Relaxed structures: HfPd2Cu

Films of HfPd2Cu with (100) faces were cut to different thicknesses. Each has the bulk's composition, and bare surfaces. Indices refer to the conventional cell of the ordered crystal (Pmmn). The in-plane lattice was held at the bulk's, and all atoms relaxed.

The (100) surface of HfPd2Cu (Pmmn), 4.5 Å film, relaxed in r2SCAN:
8
Lattice="5.5544 0 0 0 4.8251 0 0 0 15.2696" pbc="T T F"
Pd 1.401 1.206 6.178
Pd 4.153 1.206 6.178
Cu 2.777 3.619 6.751
Hf 0 3.619 6.923
Hf 2.777 1.206 8.346
Cu 0 1.206 8.519
Pd 1.376 3.619 9.091
Pd 4.179 3.619 9.091

The (100) surface of HfPd2Cu (Pmmn), 4.5 Å film, relaxed in PBEsol:
8
Lattice="5.5171 0 0 0 4.7991 0 0 0 15.2696" pbc="T T F"
Pd 1.395 1.2 6.197
Pd 4.122 1.2 6.197
Cu 2.759 3.599 6.757
Hf 0 3.599 6.902
Hf 2.759 1.2 8.367
Cu 0 1.2 8.512
Pd 1.364 3.599 9.073
Pd 4.153 3.599 9.073

The (100) surface of HfPd2Cu (Pmmn), 6.8 Å film, relaxed in r2SCAN:
12
Lattice="5.5544 0 0 0 4.8251 0 0 0 17.5391" pbc="T T F"
Pd 1.434 1.533 6.532
Pd 4.12 1.533 6.532
Cu 2.777 3.969 6.505
Hf 0 4.024 6.598
Hf 2.777 0.795 8.77
Cu 0 0.915 8.77
Pd 1.39 3.302 8.77
Pd 4.164 3.302 8.77
Hf 0 4.024 10.941
Pd 1.434 1.533 11.007
Pd 4.12 1.533 11.007
Cu 2.777 3.969 11.034

The (100) surface of HfPd2Cu (Pmmn), 6.8 Å film, relaxed in PBEsol:
12
Lattice="5.5171 0 0 0 4.7991 0 0 0 17.5391" pbc="T T F"
Pd 1.423 1.532 6.548
Pd 4.094 1.532 6.548
Cu 2.759 3.95 6.52
Hf 0 4 6.601
Hf 2.759 0.788 8.77
Cu 0 0.898 8.77
Pd 1.378 3.278 8.77
Pd 4.139 3.278 8.77
Hf 0 4 10.938
Pd 1.423 1.532 10.991
Pd 4.094 1.532 10.991
Cu 2.759 3.95 11.019

The (100) surface of HfPd2Cu (Pmmn), 9.1 Å film, relaxed in r2SCAN:
16
Lattice="5.5544 0 0 0 4.8251 0 0 0 19.8087" pbc="T T F"
Pd 1.43 1.396 6.48
Pd 4.124 1.396 6.48
Cu 2.777 3.832 6.52
Hf 0 3.879 6.612
Hf 2.777 0.744 8.738
Cu 0 0.872 8.712
Pd 1.388 3.24 8.79
Pd 4.166 3.24 8.79
Pd 1.389 1.585 11.019
Pd 4.165 1.585 11.019
Cu 2.777 3.953 11.097
Hf 0 4.081 11.071
Hf 2.777 0.946 13.196
Cu 0 0.993 13.289
Pd 1.347 3.429 13.329
Pd 4.207 3.429 13.329

The (100) surface of HfPd2Cu (Pmmn), 9.1 Å film, relaxed in PBEsol:
16
Lattice="5.5171 0 0 0 4.7991 0 0 0 19.8087" pbc="T T F"
Pd 1.419 1.413 6.511
Pd 4.098 1.413 6.511
Cu 2.759 3.833 6.54
Hf 0 3.876 6.616
Cu 0 0.863 8.726
Hf 2.759 0.742 8.752
Pd 1.378 3.221 8.793
Pd 4.139 3.221 8.793
Pd 1.38 1.578 11.016
Pd 4.137 1.578 11.016
Cu 2.759 3.936 11.083
Hf 0 4.057 11.057
Hf 2.759 0.923 13.193
Cu 0 0.966 13.268
Pd 1.339 3.386 13.298
Pd 4.178 3.386 13.298
